Relaxed structures: La2PdCu3As4

In La2PdCu3As4, one Cu atom in 9 (4-fold site) was replaced by Li or Au. All runs used one cell of 30 atoms, in which the atoms and the lattice relaxed.

La2PdCu3As4 (C222), relaxed in r2SCAN (doubtful: the k-mesh, or the interpolation on it, may be too coarse):
{"group": "C222", "cell": {"a": 6.138, "b": 6.198, "c": 9.828}, "sites": [["As", "2c", 0, 0.5, 0.5], ["As", "2d", 0, 0, 0.5], ["As", "4k", 0.25, 0.25, 0.8623], ["Cu", "2b", 0, 0.5, 0], ["Cu", "4k", 0.25, 0.25, 0.6188], ["La", "4k", 0.25, 0.25, 0.247], ["Pd", "2a", 0, 0, 0]]}

La2PdCu3As4 (C222), relaxed in PBEsol (doubtful: the k-mesh, or the interpolation on it, may be too coarse):
{"group": "C222", "cell": {"a": 6.066, "b": 6.111, "c": 9.765}, "sites": [["As", "2c", 0, 0.5, 0.5], ["As", "2d", 0, 0, 0.5], ["As", "4k", 0.25, 0.25, 0.8634], ["Cu", "2b", 0, 0.5, 0], ["Cu", "4k", 0.25, 0.25, 0.6209], ["La", "4k", 0.25, 0.25, 0.2474], ["Pd", "2a", 0, 0, 0]]}

La2PdCu3As4 (C222), relaxed in HSE06 (doubtful: the k-mesh, or the interpolation on it, may be too coarse):
{"group": "C222", "cell": {"a": 6.064, "b": 6.094, "c": 10.115}, "sites": [["As", "2c", 0, 0.5, 0.5], ["As", "2d", 0, 0, 0.5], ["As", "4k", 0.25, 0.25, 0.8607], ["Cu", "2b", 0, 0.5, 0], ["Cu", "4k", 0.25, 0.25, 0.6247], ["La", "4k", 0.25, 0.25, 0.2438], ["Pd", "2a", 0, 0, 0]]}

Li substituting for Cu (4-fold site) in La2PdCu3As4 (C222), 1 in 9, relaxed in r2SCAN (doubtful: the k-mesh, or the interpolation on it, may be too coarse):
{"group": "C222", "cell": {"a": 6.192, "b": 18.442, "c": 9.864}, "sites": [["As", "2c", 0, 0.5, 0.5], ["As", "2d", 0, 0, 0.5], ["As", "4h", 0, 0.1677, 0.5], ["As", "4h", 0, 0.3329, 0.5], ["As", "4k", 0.25, 0.25, 0.8642], ["As", "8l", 0.2439, 0.0845, 0.1406], ["Cu", "4g", 0, 0.167, 0], ["Cu", "4k", 0.25, 0.25, 0.6209], ["Cu", "8l", 0.2491, 0.0839, 0.3829], ["La", "4k", 0.25, 0.25, 0.2458], ["La", "8l", 0.2481, 0.084, 0.7507], ["Li", "2b", 0, 0.5, 0], ["Pd", "2a", 0, 0, 0], ["Pd", "4g", 0, 0.3367, 0]]}

Li substituting for Cu (4-fold site) in La2PdCu3As4 (C222), 1 in 9, relaxed in PBEsol (doubtful: the k-mesh, or the interpolation on it, may be too coarse):
{"group": "C222", "cell": {"a": 6.109, "b": 18.215, "c": 9.798}, "sites": [["As", "2c", 0, 0.5, 0.5], ["As", "2d", 0, 0, 0.5], ["As", "4h", 0, 0.1676, 0.5], ["As", "4h", 0, 0.3328, 0.5], ["As", "4k", 0.25, 0.25, 0.8652], ["As", "8l", 0.2439, 0.0846, 0.1394], ["Cu", "4g", 0, 0.1671, 0], ["Cu", "4k", 0.25, 0.25, 0.6229], ["Cu", "8l", 0.2492, 0.0838, 0.3809], ["La", "4k", 0.25, 0.25, 0.2464], ["La", "8l", 0.2485, 0.084, 0.7504], ["Li", "2b", 0, 0.5, 0], ["Pd", "2a", 0, 0, 0], ["Pd", "4g", 0, 0.3362, 0]]}

Li substituting for Cu (4-fold site) in La2PdCu3As4 (C222), 1 in 9, relaxed in HSE06 (doubtful: the k-mesh, or the interpolation on it, may be too coarse):
{"group": "C222", "cell": {"a": 6.088, "b": 18.194, "c": 10.155}, "sites": [["As", "2c", 0, 0.5, 0.5], ["As", "2d", 0, 0, 0.5], ["As", "4h", 0, 0.1678, 0.5], ["As", "4h", 0, 0.3326, 0.5], ["As", "4k", 0.25, 0.25, 0.8624], ["As", "8l", 0.2469, 0.0837, 0.1419], ["Cu", "4g", 0, 0.1661, 0], ["Cu", "4k", 0.25, 0.25, 0.627], ["Cu", "8l", 0.249, 0.084, 0.3769], ["La", "4k", 0.25, 0.25, 0.2424], ["La", "8l", 0.2488, 0.0837, 0.754], ["Li", "2b", 0, 0.5, 0], ["Pd", "2a", 0, 0, 0], ["Pd", "4g", 0, 0.336, 0]]}

Au substituting for Cu (4-fold site) in La2PdCu3As4 (C222), 1 in 9, relaxed in r2SCAN (doubtful: the k-mesh, or the interpolation on it, may be too coarse):
{"group": "C222", "cell": {"a": 6.226, "b": 18.54, "c": 9.838}, "sites": [["As", "2c", 0, 0.5, 0.5], ["As", "2d", 0, 0, 0.5], ["As", "4h", 0, 0.1671, 0.5], ["As", "4h", 0, 0.3334, 0.5], ["As", "4k", 0.25, 0.25, 0.86], ["As", "8l", 0.237, 0.0884, 0.1406], ["Au", "2b", 0, 0.5, 0], ["Cu", "4g", 0, 0.171, 0], ["Cu", "4k", 0.25, 0.25, 0.6175], ["Cu", "8l", 0.2493, 0.0832, 0.3831], ["La", "4k", 0.25, 0.25, 0.2503], ["La", "8l", 0.2499, 0.0839, 0.7513], ["Pd", "2a", 0, 0, 0], ["Pd", "4g", 0, 0.3299, 0]]}

Au substituting for Cu (4-fold site) in La2PdCu3As4 (C222), 1 in 9, relaxed in PBEsol (doubtful: the k-mesh, or the interpolation on it, may be too coarse):
{"group": "C222", "cell": {"a": 6.142, "b": 18.322, "c": 9.77}, "sites": [["As", "2c", 0, 0.5, 0.5], ["As", "2d", 0, 0, 0.5], ["As", "4h", 0, 0.1672, 0.5], ["As", "4h", 0, 0.3332, 0.5], ["As", "4k", 0.25, 0.25, 0.8615], ["As", "8l", 0.2367, 0.0882, 0.1396], ["Au", "2b", 0, 0.5, 0], ["Cu", "4g", 0, 0.1707, 0], ["Cu", "4k", 0.25, 0.25, 0.6196], ["Cu", "8l", 0.2495, 0.0832, 0.3813], ["La", "4k", 0.25, 0.25, 0.2502], ["La", "8l", 0.2498, 0.4161, 0.7504], ["Pd", "2a", 0, 0, 0], ["Pd", "4g", 0, 0.3311, 0]]}

Au substituting for Cu (4-fold site) in La2PdCu3As4 (C222), 1 in 9, relaxed in HSE06 (doubtful: the k-mesh, or the interpolation on it, may be too coarse):
{"group": "C222", "cell": {"a": 6.114, "b": 18.286, "c": 10.141}, "sites": [["As", "2c", 0, 0.5, 0.5], ["As", "2d", 0, 0, 0.5], ["As", "4h", 0, 0.1671, 0.5], ["As", "4h", 0, 0.333, 0.5], ["As", "4k", 0.25, 0.25, 0.8592], ["As", "8l", 0.2395, 0.0872, 0.1425], ["Au", "2b", 0, 0.5, 0], ["Cu", "4g", 0, 0.1692, 0], ["Cu", "4k", 0.25, 0.25, 0.6241], ["Cu", "8l", 0.2499, 0.4169, 0.3774], ["La", "4k", 0.25, 0.25, 0.2457], ["La", "8l", 0.2498, 0.4161, 0.7548], ["Pd", "2a", 0, 0, 0], ["Pd", "4g", 0, 0.3309, 0]]}
